Relaxed structures: Cd2MgZnS3Te

In Cd2MgZnS3Te, one Cd atom in 8 (next to 3 S and 1 Te) was replaced by In or Tl. All runs used one cell of 32 atoms, in which the atoms and the lattice relaxed.

In substituting for Cd (next to 3 S and 1 Te) in Cd2MgZnS3Te (Pm), 1 in 8, relaxed in r2SCAN:
32
Lattice="-6.746 0 -7.1191 6.8795 0 -7.2452 6.8127 -8.4209 -0.063" pbc="T T T"
S 4.261 -4.214 -13.286
Cd 0.008 -0.013 -13.241
Cd 3.433 -6.316 -12.115
Cd 3.425 -2.122 -12.106
S 0.871 -2.088 -11.99
Mg 7.163 -6.316 -9.619
Mg 0.4 -2.101 -9.571
Te 4.355 -6.316 -9.463
Te 4.395 -2.101 -9.479
Te -2.418 -2.11 -9.416
S 7.852 -8.412 -8.49
S 7.852 -4.219 -8.49
S 1.041 -4.197 -8.401
Zn 3.38 -4.191 -8.268
Zn 3.373 -0.01 -8.271
Zn -3.433 -0.02 -8.205
S 11.007 -8.417 -6.167
Cd -0.059 -4.198 -6.059
S 4.267 -4.158 -6.114
Cd 6.842 -4.196 -6.11
S -2.546 -0.052 -6.051
Cd 0.029 -0.015 -6.047
In 3.351 -6.316 -4.961
S 7.613 -6.316 -4.871
Cd 3.359 -2.088 -4.923
S 0.72 -6.316 -4.809
S 0.804 -2.123 -4.808
Mg 7.192 -6.316 -2.439
Mg 0.333 -2.11 -2.389
Te 4.363 -6.316 -2.247
S 0.975 -0.014 -1.219
Zn 3.306 -4.2 -1.088

In substituting for Cd (next to 3 S and 1 Te) in Cd2MgZnS3Te (Pm), 1 in 8, relaxed in PBEsol:
32
Lattice="-6.6976 0 -7.0777 6.8129 0 -7.1867 6.7552 -8.3686 -0.0545" pbc="T T T"
S 4.216 -4.188 -13.182
Cd -0.006 -0.013 -13.149
Cd 3.387 -6.276 -12.034
Cd 3.378 -2.112 -12.016
S 0.846 -2.078 -11.927
Mg 7.102 -6.276 -9.553
Mg 0.396 -2.087 -9.51
Te 4.299 -6.276 -9.4
Te -2.416 -2.095 -9.353
Te 4.339 -2.089 -9.407
S 7.77 -8.359 -8.41
S 7.77 -4.194 -8.41
S 1.018 -4.17 -8.333
Zn 3.337 -4.168 -8.202
Zn 3.33 -0.014 -8.201
Zn -3.418 -0.016 -8.148
S 10.913 -8.365 -6.105
Cd 6.769 -4.173 -6.059
S 4.216 -4.138 -6.057
Cd -0.064 -4.171 -6.017
S -2.539 -0.046 -6.003
Cd 0.014 -0.012 -6.004
In 3.334 -6.276 -4.905
Cd 3.32 -2.072 -4.883
S 0.737 -6.276 -4.798
S 7.542 -6.276 -4.849
S 0.789 -2.107 -4.795
Mg 7.15 -6.276 -2.42
Mg 0.338 -2.097 -2.378
Te 4.322 -6.276 -2.217
S 0.96 -0.014 -1.2
Zn 3.272 -4.17 -1.069

Tl substituting for Cd (next to 3 S and 1 Te) in Cd2MgZnS3Te (Pm), 1 in 8, spin-polarized, relaxed in r2SCAN:
32
Lattice="-6.7413 0 -7.1525 6.8786 0 -7.2823 6.8099 -8.4212 -0.0649" pbc="T T T"
S 4.25 -4.208 -13.345
Cd 0.005 -0.015 -13.302
Cd 3.441 -6.316 -12.174
Cd 3.426 -2.11 -12.176
S 7.465 -6.316 -12.093
S 0.878 -2.084 -12.042
Mg 7.133 -6.316 -9.66
Mg 0.402 -2.1 -9.618
Te 4.391 -2.08 -9.559
Te 4.323 -6.316 -9.51
Te -2.419 -2.131 -9.494
S 7.851 -8.411 -8.53
S 7.851 -4.22 -8.53
S 1.042 -4.188 -8.428
Zn 3.382 -4.165 -8.331
Zn -3.428 -0.045 -8.266
Zn 3.374 -0.015 -8.301
S 4.314 -4.069 -6.222
S -2.496 -0.142 -6.157
Cd -0.064 -4.195 -6.084
Cd 6.862 -4.191 -6.143
Cd 0.052 -0.02 -6.078
S 4.181 -0.003 -6.128
Cd 3.358 -2.101 -4.959
Tl 3.372 -6.316 -4.947
S 7.608 -6.316 -4.892
S 0.809 -2.127 -4.824
Mg 7.222 -6.316 -2.444
Mg 0.333 -2.111 -2.4
Te 4.412 -6.316 -2.153
S 0.973 -0.023 -1.21
Zn 3.305 -4.196 -1.083

Tl substituting for Cd (next to 3 S and 1 Te) in Cd2MgZnS3Te (Pm), 1 in 8, spin-polarized, relaxed in PBEsol:
32
Lattice="-6.6867 0 -7.1081 6.8105 0 -7.2254 6.7486 -8.3705 -0.0587" pbc="T T T"
S 4.206 -4.183 -13.242
Cd -0.006 -0.013 -13.206
Cd 3.395 -6.278 -12.095
Cd 3.385 -2.101 -12.088
S 0.859 -2.072 -11.977
Mg 7.067 -6.278 -9.59
Mg 0.402 -2.087 -9.555
Te 4.336 -2.07 -9.487
Te 4.263 -6.278 -9.449
Te -2.413 -2.115 -9.429
S 7.769 -8.36 -8.451
S 7.769 -4.196 -8.451
S 1.018 -4.162 -8.356
Zn 3.34 -4.142 -8.265
Zn -3.408 -0.043 -8.206
Zn 3.336 -0.015 -8.234
S 4.263 -4.049 -6.165
Cd 6.786 -4.164 -6.095
S -2.486 -0.137 -6.106
S 4.144 -0.002 -6.075
Cd -0.068 -4.172 -6.039
Cd 0.038 -0.021 -6.037
Tl 3.348 -6.278 -4.899
S 7.534 -6.278 -4.876
Cd 3.323 -2.084 -4.921
S 0.598 -6.278 -4.793
S 0.797 -2.113 -4.81
Mg 7.178 -6.278 -2.429
Mg 0.34 -2.099 -2.388
Te 4.373 -6.278 -2.126
S 0.956 -0.023 -1.189
Zn 3.274 -4.17 -1.068
